Relaxed structures: AgCu6In

One point defect at a time was put into AgCu6In: Cu vacancy (site 1 of 2); Cu vacancy (site 2 of 2); C interstitial. The perfect cell has 24 atoms. Its lattice was held, and the atoms relaxed.

AgCu6In (P-6m2), relaxed in r2SCAN+rVV10:
{"group": "P-6m2", "cell": {"a": 5.335, "c": 4.28}, "sites": [["Ag", "1a", 0, 0, 0], ["Cu", "3j", 0.5091, 0.0182, 0], ["Cu", "3k", 0.3478, 0.1739, 0.5], ["In", "1d", "1/3", "2/3", 0.5]]}

A neutral Cu vacancy (site 1 of 2) in AgCu6In (P-6m2), 24-atom cell, relaxed in r2SCAN:
23
Lattice="-2.681 4.6436 -4.2993 2.681 4.6436 4.2993 5.362 0 -4.2993" pbc="T T T"
Cu 3.796 2.219 -4.321
Ag 2.672 4.649 -4.299
Cu 0.008 4.726 -4.278
Cu 5.338 4.891 -4.278
Cu 4.082 7.016 -4.326
In 5.419 3.051 -2.332
Cu 1.4 0.777 -2.195
Cu 3.956 0.809 -2.152
Cu 2.711 3.006 -2.173
Cu 5.376 7.676 -2.17
Cu -1.248 5.436 -2.127
Cu 4.084 5.437 -2.13
Cu 6.674 5.434 -2.15
Cu 1.278 5.456 -2.147
Cu 0.027 7.686 -2.104
In 2.69 7.734 -2.15
In 0.067 3.068 -1.967
Ag 0.051 0.107 0.02
Cu 3.954 2.274 -0.021
Ag 2.614 4.546 -0.02
Cu 5.332 4.646 -0.046
Cu 4.009 6.888 0.026
Cu 1.323 6.99 0.046

A neutral Cu vacancy (site 1 of 2) in AgCu6In (P-6m2), 24-atom cell, relaxed in PBEsol:
23
Lattice="-2.6651 4.616 -4.2774 2.6651 4.616 4.2774 5.3301 0 -4.2774" pbc="T T T"
Cu 3.767 2.204 -4.297
Ag 2.654 4.622 -4.277
Cu 0.004 4.698 -4.254
Cu 5.305 4.868 -4.257
Cu 4.05 6.976 -4.308
In 5.397 3.028 -2.34
Cu 1.393 0.768 -2.18
Cu 2.702 2.999 -2.158
Cu 5.345 7.641 -2.158
Cu 3.942 0.799 -2.141
Cu -1.246 5.392 -2.119
Cu 1.279 5.418 -2.136
Cu 4.051 5.398 -2.119
Cu 6.635 5.401 -2.139
Cu 0.031 7.642 -2.097
In 2.677 7.686 -2.139
In 0.076 3.044 -1.938
Ag 0.044 0.104 0.015
Cu 3.929 2.264 -0.024
Ag 2.597 4.526 -0.015
Cu 5.295 4.612 -0.05
Cu 3.979 6.853 0.031
Cu 1.318 6.956 0.05

A neutral Cu vacancy (site 2 of 2) in AgCu6In (P-6m2), 24-atom cell, relaxed in r2SCAN:
23
Lattice="-2.681 4.6436 -4.2993 2.681 4.6436 4.2993 5.362 0 -4.2993" pbc="T T T"
Cu 2.707 3.114 -6.402
Cu 1.294 5.35 -6.424
Ag 5.349 0.008 -4.299
Cu 1.382 2.298 -4.299
Cu 3.948 2.288 -4.324
Cu -0.038 4.719 -4.35
Cu 5.335 4.758 -4.274
Cu 4.094 6.937 -4.296
Ag 2.639 4.678 -4.141
Cu 2.709 2.84 -2.173
In 2.611 7.58 -2.162
Cu -0.019 7.68 -2.176
In 5.356 3.099 -2.15
In 0.103 3.236 -2.137
Cu -1.298 5.464 -2.123
Cu 4.257 5.521 -2.126
Ag 2.631 4.663 -0.158
Cu 1.401 2.273 -0.003
Cu 3.909 2.288 -0.025
Cu 5.354 4.724 0.025
Cu 1.256 6.961 0.051
Cu 4.019 5.385 2.102
Cu 1.376 5.492 2.125

A neutral Cu vacancy (site 2 of 2) in AgCu6In (P-6m2), 24-atom cell, relaxed in PBEsol:
23
Lattice="-2.6651 4.616 -4.2774 2.6651 4.616 4.2774 5.3301 0 -4.2774" pbc="T T T"
Cu 2.688 3.092 -6.372
Cu 1.287 5.319 -6.395
Ag 5.318 0.007 -4.277
Cu 1.379 2.281 -4.277
Cu 3.931 2.278 -4.302
Cu -0.037 4.687 -4.329
Cu 5.305 4.729 -4.253
Cu 4.068 6.898 -4.272
Ag 2.624 4.649 -4.133
Cu 2.699 2.85 -2.162
Cu -0.02 7.642 -2.164
In 5.329 3.078 -2.139
In 0.108 3.224 -2.129
Cu -1.298 5.428 -2.114
Cu 4.212 5.47 -2.116
In 2.592 7.527 -2.149
Ag 2.616 4.635 -0.144
Cu 1.391 2.26 -0.006
Cu 3.887 2.273 -0.024
Cu 5.323 4.688 0.025
Cu 1.252 6.92 0.052
Cu 3.997 5.358 2.094
Cu 1.367 5.458 2.117

A neutral C interstitial in AgCu6In (P-6m2), 24-atom cell, relaxed in r2SCAN:
25
Lattice="-2.681 4.6436 -4.2993 2.681 4.6436 4.2993 5.362 0 -4.2993" pbc="T T T"
Cu 1.532 2.29 -4.337
Cu 4.001 2.285 -4.286
Ag 2.685 4.643 -4.32
Cu 5.314 4.683 -4.293
Cu 0.016 4.792 -4.329
Cu 1.275 6.932 -4.254
Cu 4.014 6.923 -4.273
In -0.176 2.978 -2.394
Cu 4.023 0.801 -2.155
Cu -1.301 5.455 -2.176
Cu 1.274 5.459 -2.186
Cu 4.08 5.455 -2.171
Cu 5.291 7.675 -2.165
Cu 1.485 0.857 -2.116
Cu 2.725 3.037 -2.148
In 5.35 3.09 -2.09
Cu 6.583 5.415 -2.093
Cu -0.027 7.653 -2.132
In 2.648 7.76 -2.1
C 1.355 3.882 -1.071
Cu 1.122 6.845 -0.069
Cu 1.391 2.292 0.031
Cu 5.452 4.725 0.04
Ag 0.04 9.265 -0.025
Ag 2.85 4.767 0.148

A neutral C interstitial in AgCu6In (P-6m2), 24-atom cell, relaxed in PBEsol:
25
Lattice="-2.6651 4.616 -4.2774 2.6651 4.616 4.2774 5.3301 0 -4.2774" pbc="T T T"
Cu 1.51 2.284 -4.311
Cu 3.977 2.276 -4.268
Ag 2.668 4.619 -4.298
Cu 0.016 4.748 -4.306
Cu 5.279 4.659 -4.27
Cu 3.995 6.885 -4.253
Cu 1.264 6.89 -4.238
In -0.173 2.964 -2.367
Cu -1.294 5.419 -2.161
Cu 1.273 5.425 -2.175
Cu 4.048 5.418 -2.156
Cu 5.26 7.631 -2.152
Cu 1.464 0.847 -2.103
Cu 3.999 0.793 -2.145
Cu 2.706 3.025 -2.14
In 5.319 3.069 -2.083
Cu 6.555 5.376 -2.089
Cu -0.025 7.618 -2.122
In 2.633 7.713 -2.099
C 1.352 3.862 -1.052
Cu 1.131 6.81 -0.068
Cu 1.382 2.27 0.03
Cu 5.417 4.702 0.036
Ag 0.038 9.209 -0.019
Ag 2.831 4.733 0.137

A neutral C interstitial in AgCu6In (P-6m2), 24-atom cell, relaxed in r2SCAN+rVV10:
25
Lattice="-2.6676 4.6204 -4.2798 2.6676 4.6204 4.2798 5.3352 0 -4.2798" pbc="T T T"
Cu 1.519 2.284 -4.317
Cu 3.983 2.276 -4.27
Ag 2.671 4.622 -4.3
Cu 5.284 4.661 -4.269
Cu 0.018 4.76 -4.309
Cu 3.995 6.891 -4.254
Cu 1.267 6.9 -4.239
In -0.175 2.963 -2.379
Cu -1.293 5.425 -2.162
Cu 1.269 5.435 -2.18
Cu 4.053 5.424 -2.157
Cu 5.264 7.637 -2.155
Cu 4.004 0.794 -2.146
Cu 1.475 0.853 -2.102
Cu 2.714 3.022 -2.142
In 5.324 3.073 -2.082
Cu 6.551 5.385 -2.085
Cu -0.028 7.621 -2.123
In 2.634 7.721 -2.094
C 1.35 3.864 -1.064
Cu 1.122 6.811 -0.071
Cu 1.384 2.276 0.034
Cu 5.424 4.702 0.039
Ag 0.041 9.218 -0.022
Ag 2.836 4.744 0.149
